Computed properties of Au5CoSn6 (P-3m1)

Au5CoSn6 was derived from Au5CuSn6 (P-3m1; itself made from AuSn by substitution) by replacing Cu by Co.

Method
We optimised the atoms and lattice with plane-wave PBEsol in our DFT code, keeping the symmetry. For comparison we relaxed it with the machine-learned potential SevenNet-0, r2SCAN (our DFT code) and PBE (VASP).

Computing times, on virtual CPUs of a shared Intel Xeon (Granite Rapids) server
Method | k-points | One run
PBEsol (our DFT code) | 9×9×2 | 1.9 min on 1 CPU
PBE (VASP) | 9×9×2 | not given
r2SCAN (our DFT code) | 9×9×2 | 94 s on 1 CPU
SevenNet-0 | n/a | under 1 s on 1 CPU
One run is the wall time to compute the 12-atom cell from scratch, at fixed geometry with those k-points, plus any analysis of its bands, orbitals and charges, which differs between methods.

The density of states is a broadened average over interpolated bands, and can be 20% or more from the value at the Fermi level itself. The properties listed below are for a state with no moment on Co.

Structure
The crystal is trigonal (P-3m1). Its primitive cell in POSCAR format:
Au5CoSn6
1.0
2.1157 -3.6645 0
2.1157 3.6645 0
0 0 16.4532
Co Sn Au
1 6 5
Direct
0 0 0.5
0.3333 0.6667 0.2587
0.6667 0.3333 0.0862
0.3333 0.6667 0.5622
0.6667 0.3333 0.4378
0.3333 0.6667 0.9138
0.6667 0.3333 0.7413
0 0 0.173
0 0 0
0 0 0.345
0 0 0.827
0 0 0.655

Stability
At 0 K, SevenNet-0 finds no imaginary vibration in a supercell of 48 atoms.

Properties
Property | PBEsol | SevenNet-0 | r2SCAN | PBE
Formation energy (eV/atom) | −0.190 | −0.171 | −0.092 | −0.167
Volume per atom (Å³) | 21.26 | 22.56 | 21.66 | 22.38
Bulk modulus (GPa) | n/a | 77 | n/a | n/a
Density of states within 0.4 eV of E_F (states/eV per atom) | 0.44 | n/a | 0.41 | 0.47

It has no band gap in PBEsol. Local-orbital vdW-DF in the program SIESTA disagrees on the volume per atom, giving 24.54 Å³.